Monoclinic Rb2In2Se3S from first principles

This crystal was derived from NaRhS2 (R-3m) by replacing Na by Rb, then replacing Rh by In, then replacing 75% of the S by Se in an ordered pattern.

How was it computed?
VASP relaxed the cell in HSE06, with PBE PAW potentials (S, Se, Rb_sv, In_d), a 450 eV cutoff, Gaussian smearing of 0.02 eV, 25% exact exchange screened at 0.2 1/Å, and energies, forces and stresses corrected to twice the k-points along each axis by r2SCAN's change. That geometry also served for G0W0@r2SCAN (VASP).

Computing times, on virtual CPUs of a shared AMD EPYC server
Method | k-points | One run
HSE06 (VASP) | 4×3×2 | 5.2 min on 16 CPUs
r2SCAN (VASP) | 6×4×3 | 3.6 min on 2 CPUs
MN15 (VASP) | 4×2×2 | 3.8 min on 8 CPUs
G0W0@r2SCAN (VASP) | 5×3×2 | 49 min on 16 CPUs
QSGW (VASP) | 3×2×1 | 57 min on 8 CPUs
One run is the wall time to compute the 8-atom cell from scratch, at fixed geometry with those k-points, plus any analysis of its bands, orbitals and charges, which differs between methods. Semilocal runs correct the energies, forces and stresses of HSE06 (VASP) for a coarse k-mesh, and a single run's time leaves them out.

The G0W0@r2SCAN gap is rough, as its basis and k-mesh aren't fully converged. The formation energy's elemental references include the S8 molecule. The HSE06 k-mesh is coarse, which can put its gap about 0.05 eV off.

Where are the atoms?
The crystal is monoclinic, Pm (No. 6), with a = 7.026 Å, b = 4.062 Å, c = 8.182 Å, β = 106.7°. Its sites are Rb 1a (0.991, 0, 0.991), 1b (0.505, 1/2, 0.999); Se 1a (0.232, 0, 0.693), 1a (0.772, 0, 0.314), 1b (0.270, 1/2, 0.314); S 1b (0.727, 1/2, 0.681); In 1b (0.998, 1/2, 0.505), 1a (0.505, 0, 0.503).

What is known of its stability?
At 0 K, the machine-learned potential SevenNet-l3i5 finds no imaginary vibration in a supercell of 16 atoms. Its HSE06 energy of mixing from RbInS2 and RbInSe2 in the R-3m structure is +7 meV/atom.

What does the calculation predict?
Method | Band gap (eV) | Formation energy (eV/atom) | Volume per atom (Å³) | Harmonic-mean electron mass (m_e)
HSE06 | 2.04 | −0.940 | 27.97 | 0.174
G0W0@r2SCAN | 2.26 | n/a | n/a | n/a

In HSE06 the gap is indirect; the conduction edge is mainly In s and Se s. QSGW tends to overestimate gaps. The self-consistent QSGW in the program VASP gives a band gap of 2.58 eV. PBEsol in the program VASP disagrees on the band gap, giving 1.15 eV. Local-orbital vdW-DF-cx in the program SIESTA disagrees on the band gap, giving 1.22 eV.